Relaxed structures: Cd2Ge2P3As

In Cd2Ge2P3As, a fraction x of the Cd atoms was replaced by Mg. Every composition used one cell of 8 atoms with 2 of these sites, and the atoms and the lattice relaxed.

MgCdGe2P3As (P1), relaxed in HSE06 (our DFT code):
8
Lattice="6.1374 -2.8989 -0.0384 6.1334 2.8903 -0.0338 -2.701 0.0059 5.171" pbc="T T T"
Cd 10.34 -0.019 0.604
P 2.276 1.366 1.443
Ge 6.656 -0.081 1.926
P 4.789 -1.327 2.57
Ge 2.91 -0.079 3.173
P 7.254 1.395 3.643
Mg -0.761 0 4.497
As 3.464 1.248 5.126

MgCdGe2P3As (P1), relaxed in WC (GPAW):
8
Lattice="6.1382 -2.8899 -0.0319 6.1305 2.8735 -0.0246 -2.694 0.0101 5.1564" pbc="T T T"
Cd 10.33 -0.027 0.618
P 2.286 1.363 1.432
Ge 6.655 -0.084 1.928
P 4.788 -1.343 2.558
Ge 2.916 -0.08 3.174
P 7.254 1.374 3.665
Mg -0.743 0.006 4.485
As 3.463 1.27 5.122

MgCdGe2P3As (P1), relaxed in HISS (our DFT code):
8
Lattice="6.1033 -2.8845 -0.0386 6.0992 2.8757 -0.0344 -2.6865 0.0057 5.1425" pbc="T T T"
Cd 10.286 -0.02 0.598
P 2.263 1.363 1.441
Ge 6.619 -0.081 1.916
P 4.761 -1.313 2.552
Ge 2.893 -0.078 3.154
P 7.216 1.387 3.617
Mg -0.761 -0.001 4.474
As 3.442 1.232 5.098

Mg2Ge2P3As (C2), relaxed in WC (GPAW):
{"group": "C2", "cell": {"a": 12.14, "b": 5.8, "c": 5.848, "beta": 118.31}, "sites": [["As", "2a", 0, 0.7193, 0], ["Ge", "4c", 0.1263, 0.4864, 0.3809], ["Mg", "4c", 0.1299, 0.9986, 0.8714], ["P", "2b", 0, 0.2676, 0.5], ["P", "4c", 0.2495, 0.2385, 0.2811]]}

Mg2Ge2P3As (C2), relaxed in HISS (our DFT code):
{"group": "C2", "cell": {"a": 12.103, "b": 5.77, "c": 5.808, "beta": 118.19}, "sites": [["As", "2a", 0, 0.7148, 0], ["Ge", "4c", 0.1266, 0.4865, 0.3815], ["Mg", "4c", 0.129, 0.9984, 0.8718], ["P", "2b", 0, 0.2709, 0.5], ["P", "4c", 0.2498, 0.2392, 0.2837]]}
